Relaxed structures: CdTe

Biaxial strain was applied to CdTe in the (110) plane. Positive strain is tensile. The atoms and the rest of the lattice relaxed, so that the only stress is the imposed one.

CdTe (F-43m), relaxed in LDA (CP2K):
{"group": "F-43m", "cell": {"a": 6.451}, "sites": [["Cd", "4a", 0, 0, 0], ["Te", "4d", 0.25, 0.25, 0.75]]}

CdTe (F-43m), -2% biaxial strain in the (110) plane, relaxed in r2SCAN (our DFT code):
{"group": "Imm2", "cell": {"a": 4.545, "b": 4.727, "c": 6.427}, "sites": [["Cd", "2a", 0, 0, 0.9958], ["Te", "2b", 0, 0.5, 0.7542]]}

CdTe (F-43m), -2% biaxial strain in the (110) plane, relaxed in PBEsol (our DFT code):
{"group": "Imm2", "cell": {"a": 4.497, "b": 4.679, "c": 6.359}, "sites": [["Cd", "2a", 0, 0, 0.9957], ["Te", "2b", 0, 0.5, 0.7543]]}

CdTe (F-43m), -2% biaxial strain in the (110) plane, relaxed in LDA (CP2K):
{"group": "Imm2", "cell": {"a": 4.47, "b": 4.653, "c": 6.322}, "sites": [["Cd", "2a", 0, 0, 0.0043], ["Te", "2b", 0, 0.5, 0.2457]]}

CdTe (F-43m), -1% biaxial strain in the (110) plane, relaxed in r2SCAN (our DFT code):
{"group": "Imm2", "cell": {"a": 4.591, "b": 4.681, "c": 6.492}, "sites": [["Cd", "2a", 0, 0, 0.998], ["Te", "2b", 0, 0.5, 0.752]]}

CdTe (F-43m), +1% biaxial strain in the (110) plane, relaxed in r2SCAN (our DFT code):
{"group": "Imm2", "cell": {"a": 4.595, "b": 4.684, "c": 6.624}, "sites": [["Cd", "2a", 0, 0, 0.9982], ["Te", "2b", 0, 0.5, 0.7518]]}

CdTe (F-43m), +1% biaxial strain in the (110) plane, relaxed in LDA (CP2K):
{"group": "Imm2", "cell": {"a": 4.519, "b": 4.607, "c": 6.515}, "sites": [["Cd", "2a", 0, 0, 0.0019], ["Te", "2b", 0, 0.5, 0.2481]]}

CdTe (F-43m), +2% biaxial strain in the (110) plane, relaxed in r2SCAN (our DFT code):
{"group": "Imm2", "cell": {"a": 4.557, "b": 4.73, "c": 6.689}, "sites": [["Cd", "2a", 0, 0, 0.9966], ["Te", "2b", 0, 0.5, 0.7534]]}

CdTe (F-43m), +2% biaxial strain in the (110) plane, relaxed in PBEsol (our DFT code):
{"group": "Imm2", "cell": {"a": 4.508, "b": 4.68, "c": 6.619}, "sites": [["Cd", "2a", 0, 0, 0.9965], ["Te", "2b", 0, 0.5, 0.7535]]}

CdTe (F-43m), +2% biaxial strain in the (110) plane, relaxed in LDA (CP2K):
{"group": "Imm2", "cell": {"a": 4.48, "b": 4.653, "c": 6.58}, "sites": [["Cd", "2a", 0, 0, 0.9965], ["Te", "2b", 0, 0.5, 0.7535]]}

CdTe (F-43m), +2% biaxial strain in the (110) plane, other dimensions held, relaxed in r2SCAN (our DFT code):
{"group": "Imm2", "cell": {"a": 4.637, "b": 4.73, "c": 6.689}, "sites": [["Cd", "2a", 0, 0, 0.9983], ["Te", "2b", 0, 0.5, 0.7517]]}

CdTe (F-43m), +2% biaxial strain in the (110) plane, other dimensions held, relaxed in PBEsol (our DFT code):
{"group": "Imm2", "cell": {"a": 4.589, "b": 4.68, "c": 6.619}, "sites": [["Cd", "2a", 0, 0, 0.9982], ["Te", "2b", 0, 0.5, 0.7518]]}

CdTe (F-43m), +2% biaxial strain in the (110) plane, other dimensions held, relaxed in LDA (CP2K):
{"group": "Imm2", "cell": {"a": 4.561, "b": 4.653, "c": 6.58}, "sites": [["Cd", "2a", 0, 0, 0.9982], ["Te", "2b", 0, 0.5, 0.7518]]}
